Relaxed structures: C19H15NO6S4

Hydrostatic pressure was applied to C19H15NO6S4. The atoms and the lattice relaxed at each pressure.

C19H15NO6S4 (P-1), at 0.5 GPa, relaxed in rVV10 (our DFT code) (doubtful):
{"group": "P-1", "cell": {"a": 8.407, "b": 8.984, "c": 13.823, "alpha": 71.73, "beta": 80.81, "gamma": 71.86}, "sites": [["C", "2i", 0.0541, 0.5809, 0.2544], ["C", "2i", 0.0867, 0.8688, 0.1533], ["C", "2i", 0.1013, 0.2732, 0.2942], ["C", "2i", 0.1272, 0.7005, 0.1744], ["C", "2i", 0.1748, 0.951, 0.0688], ["C", "2i", 0.1917, 0.5533, 0.4819], ["C", "2i", 0.1966, 0.9788, 0.397], ["C", "2i", 0.2353, 0.1443, 0.3623], ["C", "2i", 0.2519, 0.6146, 0.116], ["C", "2i", 0.2653, 0.4389, 0.1592], ["C", "2i", 0.2797, 0.7787, 0.7357], ["C", "2i", 0.287, 0.1691, 0.9247], ["C", "2i", 0.2984, 0.8637, 0.0087], ["C", "2i", 0.302, 0.0395, 0.6353], ["C", "2i", 0.3226, 0.3054, 0.8603], ["C", "2i", 0.3327, 0.5995, 0.7558], ["C", "2i", 0.3393, 0.6933, 0.0322], ["C", "2i", 0.4457, 0.4993, 0.7045], ["C", "2i", 0.451, 0.4569, 0.3932], ["H", "2i", 0.0109, 0.064, 0.802], ["H", "2i", 0.0185, 0.6943, 0.6615], ["H", "2i", 0.0692, 0.9892, 0.4342], ["H", "2i", 0.0728, 0.6449, 0.4609], ["H", "2i", 0.0801, 0.2249, 0.235], ["H", "2i", 0.175, 0.0829, 0.6088], ["H", "2i", 0.1761, 0.4305, 0.5075], ["H", "2i", 0.2032, 0.9325, 0.3312], ["H", "2i", 0.2434, 0.1852, 0.4281], ["H", "2i", 0.2459, 0.5747, 0.5415], ["H", "2i", 0.2855, 0.887, 0.451], ["H", "2i", 0.3002, 0.0755, 0.7042], ["H", "2i", 0.3578, 0.1333, 0.3192], ["H", "2i", 0.3907, 0.0865, 0.5758], ["H", "2i", 0.4364, 0.6293, 0.9857], ["N", "2i", 0.1449, 0.4258, 0.2423], ["O", "2i", 0.0627, 0.395, 0.6815], ["O", "2i", 0.1658, 0.8427, 0.7905], ["O", "2i", 0.3015, 0.5727, 0.3887], ["O", "2i", 0.3593, 0.3222, 0.1314], ["O", "2i", 0.3618, 0.8618, 0.6566], ["O", "2i", 0.4941, 0.3409, 0.4676], ["S", "2i", 0.1385, 0.1644, 0.0309], ["S", "2i", 0.2317, 0.5058, 0.8709], ["S", "2i", 0.3991, 0.9777, 0.9049], ["S", "2i", 0.4757, 0.2893, 0.757]]}

C19H15NO6S4 (P-1), at 0.5 GPa, relaxed in optB86b-vdW (VASP):
{"group": "P-1", "cell": {"a": 8.252, "b": 9.064, "c": 13.786, "alpha": 71.52, "beta": 81.1, "gamma": 71.04}, "sites": [["C", "2i", 0.0476, 0.5896, 0.2533], ["C", "2i", 0.0821, 0.8746, 0.1529], ["C", "2i", 0.0952, 0.2845, 0.2923], ["C", "2i", 0.1223, 0.7072, 0.1737], ["C", "2i", 0.1721, 0.9549, 0.0686], ["C", "2i", 0.1826, 0.5774, 0.4795], ["C", "2i", 0.195, 0.9908, 0.3937], ["C", "2i", 0.2345, 0.1539, 0.3594], ["C", "2i", 0.2485, 0.6206, 0.1151], ["C", "2i", 0.2609, 0.4466, 0.1582], ["C", "2i", 0.2857, 0.7693, 0.7369], ["C", "2i", 0.2879, 0.1681, 0.9261], ["C", "2i", 0.2965, 0.8669, 0.0083], ["C", "2i", 0.3028, 0.0286, 0.6355], ["C", "2i", 0.3262, 0.3023, 0.8618], ["C", "2i", 0.3372, 0.6974, 0.0313], ["C", "2i", 0.3384, 0.5913, 0.757], ["C", "2i", 0.4424, 0.4701, 0.3914], ["C", "2i", 0.4517, 0.4894, 0.7058], ["H", "2i", 0.017, 0.0574, 0.8022], ["H", "2i", 0.0264, 0.6825, 0.6624], ["H", "2i", 0.0615, 0.6726, 0.4579], ["H", "2i", 0.0646, 0.003, 0.4309], ["H", "2i", 0.0717, 0.2382, 0.2325], ["H", "2i", 0.1641, 0.4563, 0.5055], ["H", "2i", 0.1703, 0.0762, 0.6109], ["H", "2i", 0.2005, 0.9461, 0.3272], ["H", "2i", 0.2407, 0.5958, 0.5395], ["H", "2i", 0.2462, 0.1931, 0.4254], ["H", "2i", 0.2869, 0.8969, 0.4481], ["H", "2i", 0.3072, 0.061, 0.7051], ["H", "2i", 0.3582, 0.1423, 0.3146], ["H", "2i", 0.3911, 0.0752, 0.5744], ["H", "2i", 0.4356, 0.6324, 0.9846], ["N", "2i", 0.139, 0.435, 0.2409], ["O", "2i", 0.0712, 0.3853, 0.6826], ["O", "2i", 0.176, 0.8329, 0.7952], ["O", "2i", 0.2943, 0.5929, 0.387], ["O", "2i", 0.3558, 0.3291, 0.1302], ["O", "2i", 0.3611, 0.8525, 0.6545], ["O", "2i", 0.4817, 0.3508, 0.4655], ["S", "2i", 0.1384, 0.1654, 0.0316], ["S", "2i", 0.2389, 0.5011, 0.8728], ["S", "2i", 0.3985, 0.9784, 0.9055], ["S", "2i", 0.4799, 0.2824, 0.7591]]}

C19H15NO6S4 (P-1), at 0.5 GPa, relaxed in SCAN+rVV10 (VASP):
{"group": "P-1", "cell": {"a": 8.286, "b": 8.941, "c": 13.677, "alpha": 71.71, "beta": 81.0, "gamma": 71.79}, "sites": [["C", "2i", 0.0537, 0.583, 0.2543], ["C", "2i", 0.0851, 0.8709, 0.1534], ["C", "2i", 0.1011, 0.2766, 0.2936], ["C", "2i", 0.1267, 0.7028, 0.1747], ["C", "2i", 0.1741, 0.9526, 0.0687], ["C", "2i", 0.1892, 0.56, 0.4812], ["C", "2i", 0.1962, 0.983, 0.3958], ["C", "2i", 0.2367, 0.1471, 0.3612], ["C", "2i", 0.2529, 0.6171, 0.1163], ["C", "2i", 0.2662, 0.442, 0.1598], ["C", "2i", 0.2813, 0.7752, 0.7351], ["C", "2i", 0.2864, 0.1691, 0.9248], ["C", "2i", 0.2987, 0.8654, 0.0085], ["C", "2i", 0.3042, 0.0344, 0.6343], ["C", "2i", 0.3222, 0.305, 0.8601], ["C", "2i", 0.3332, 0.5967, 0.7556], ["C", "2i", 0.3406, 0.6952, 0.0321], ["C", "2i", 0.4466, 0.4958, 0.7045], ["C", "2i", 0.4489, 0.462, 0.3931], ["H", "2i", 0.0137, 0.0618, 0.802], ["H", "2i", 0.0194, 0.691, 0.6616], ["H", "2i", 0.0674, 0.9948, 0.4326], ["H", "2i", 0.0697, 0.6527, 0.4599], ["H", "2i", 0.079, 0.2299, 0.2336], ["H", "2i", 0.1728, 0.4375, 0.5064], ["H", "2i", 0.1758, 0.0794, 0.6074], ["H", "2i", 0.2023, 0.9373, 0.3295], ["H", "2i", 0.2447, 0.5796, 0.5414], ["H", "2i", 0.2471, 0.1874, 0.4272], ["H", "2i", 0.2855, 0.8901, 0.4503], ["H", "2i", 0.3033, 0.0695, 0.7036], ["H", "2i", 0.3594, 0.1357, 0.3171], ["H", "2i", 0.3941, 0.0805, 0.5747], ["H", "2i", 0.4385, 0.6314, 0.9854], ["N", "2i", 0.1454, 0.4287, 0.2425], ["O", "2i", 0.0645, 0.3935, 0.6817], ["O", "2i", 0.1683, 0.8394, 0.7908], ["O", "2i", 0.3001, 0.5782, 0.3884], ["O", "2i", 0.361, 0.3253, 0.132], ["O", "2i", 0.3618, 0.8576, 0.6555], ["O", "2i", 0.4914, 0.3456, 0.4679], ["S", "2i", 0.1384, 0.1643, 0.0306], ["S", "2i", 0.2314, 0.5043, 0.87], ["S", "2i", 0.3975, 0.9794, 0.9047], ["S", "2i", 0.4747, 0.2881, 0.7571]]}
